Crystal record: Nb4Pb4C5Ge3 (P3m1)

Nb4Pb4C5Ge3 was modelled from Sn4Si4C5Ge3 (P3m1; itself made from SiC by substitution) by replacing Si by Pb, then replacing Sn by Nb.

rev-vdW-DF2: plane-wave DFT (VASP), gave the structure

Computing times, on virtual CPUs of a shared server
Method | k-points | One run
rev-vdW-DF2 (VASP) | 10×10×1 | 3.1 min on 16 CPUs
One run is the wall time to compute the 16-atom cell from scratch, at fixed geometry with those k-points, plus any analysis of its bands, orbitals and charges, which differs between methods.

A machine-learned potential finds that this structure, once disturbed, distorts and gains at least 233 meV per atom. The density of states is a broadened average over interpolated bands, and can be 20% or more from the value at the Fermi level itself. The formation energy's elemental references include diamond-cubic C.

The crystal is trigonal (P3m1). Its primitive cell in fractional coordinates:
a, b, c = 3.628, 3.628, 27.815 Å; α, β, γ = 90°, 90°, 120°
C 0.6667 0.3333 0.0562
C 0.3333 0.6667 0.742
C 0.6667 0.3333 0.6651
C 0.3333 0.6667 0.9435
C 0.6667 0.3333 0.8262
Pb 0.3333 0.6667 0.0874
Pb 0.6667 0.3333 0.5632
Pb 0.3333 0.6667 0.8608
Pb 0.6667 0.3333 0.9738
Ge 0.3333 0.6667 0.1871
Ge 0.3333 0.6667 0.4741
Ge 0.6667 0.3333 0.3302
Nb 0.6667 0.3333 0.2395
Nb 0.3333 0.6667 0.384
Nb 0.3333 0.6667 0.667
Nb 0.6667 0.3333 0.7499

Property | rev-vdW-DF2
Formation energy (eV/atom) | 0.773
Volume per atom (Å³) | 19.81
Density of states within 0.4 eV of E_F (states/eV per atom) | 0.57

It has no band gap in rev-vdW-DF2, and the states at the Fermi level are mainly Nb d.

In rev-vdW-DF2 it is unstable against its elements.